Computed properties of FeMn4 (I4/m)

This crystal was built from FeNi4 (I4/m) by replacing Ni by Mn.

How was it computed?
PBEsol: plane-wave DFT (our DFT code), gave the structure
HSE06: hybrid DFT (our DFT code), relaxed for itself
SevenNet-0: machine-learned potential, relaxed for itself
r2SCAN: meta-GGA DFT (our DFT code), relaxed for itself

Computing times, on virtual CPUs of a shared AMD EPYC server
Method | k-points | One run
PBEsol (our DFT code) | 12×12×12 | 48 s on 1 CPU
r2SCAN (our DFT code) | 12×12×12 | 40 s on 1 CPU
TM (VASP) | 12×12×12 | not given
HSE06 (our DFT code) | 10×10×10 | 45 s on 6 CPUs
HISS (our DFT code) | 10×10×10 | 54 s on 6 CPUs
RPA@PBEsol (VASP) | n/a | not given
SevenNet-0 | n/a | under 1 s on 1 CPU
PBEsol+DMFT (w2dynamics) | 14×14×14 | not given
One run is the wall time to compute the 5-atom cell from scratch, at fixed geometry with those k-points, plus any analysis of its bands, orbitals and charges, which differs between methods. The RPA's time for a cell covers about twenty starts of its program, on the primitive cell and several k-meshes, which count as one run. DMFT's k-points and times are for primitive cells, which can have fewer atoms, and one run covers its bands and all the iterations of its loop.

The properties listed below are for a state without spin. A further run found that under PBEsol a magnetic state lies lower, so the missing moment comes from the set-up and isn't that functional's prediction. Bulk FeMn4 was computed without spin, since parallel spins gain little or nothing in it. At its relaxed geometry under PBEsol, an antiparallel start keeps its moments and ends about 15 meV per magnetic atom lower, so the moment, gap and stability given are not the ground state's. The formation energy's elemental references include antiferromagnetic fcc Mn. HSE06 tends to make a metal's bands too wide and its moments too large, so a GGA is often nearer to measurement. The density of states is a broadened average over interpolated bands, and can be 20% or more from the value at the Fermi level itself.

Where are the atoms?
{"space_group": "I4/m (No. 87)", "abc_angstrom": [5.454, 5.454, 3.446], "angles": [90, 90, 90], "sites": [["Fe", "2a", 0, 0, 0], ["Mn", "8h", 0.2019, 0.3964, 0]]}

What is known of its stability?
At 0 K, PBEsol finds no imaginary vibration at the zone centre. The RPA's numerical error is about 5 meV per atom in a crystal with a clear gap and 15 in one without (40 in a magnetic metal), or at times three times that, so it doesn't resolve smaller differences. Its formation energies count from magnetic elements whose own energies can be 0.1 to 0.2 eV per atom off. In RPA@PBEsol (VASP), at the PBEsol geometry and so with some strain energy, this crystal's formation energy from the elements is 0.107 eV/atom.

What does the calculation predict?
Property | PBEsol | HSE06 | SevenNet-0 | r2SCAN
Formation energy (eV/atom) | 0.003 | n/a | −0.004 | 0.554
Volume per atom (Å³) | 10.25 | 10.24 | 10.74 | 10.34
Bulk modulus (GPa) | 313 | n/a | 252 | 311
Density of states at E_F (states/eV per atom) | 1.54 | 0.71 | n/a | 1.44
Shear modulus (GPa) | 152 | n/a | 74 | 144
Debye temperature from elasticity (K) | 631 | n/a | 449 | 615
Highest phonon at Γ (cm⁻¹) | 266 | 279 | 265 | 263

It has no band gap in PBEsol, and the states at the Fermi level are mainly Mn d and Fe d. It has none in HSE06 or HISS either. The force field MEAM disagrees on the volume per atom, giving 12.35 Å³. Dynamical mean-field theory (PBEsol+DMFT in w2dynamics; U = 6.6 eV and J = 0.82 eV on Fe d; U = 6 eV and J = 0.76 eV on Mn d) describes the paramagnet at 600 K. Such results depend on U and J. The paramagnet is a Fermi liquid. It has a mass enhancement of 1.7 and no large unscreened d moment.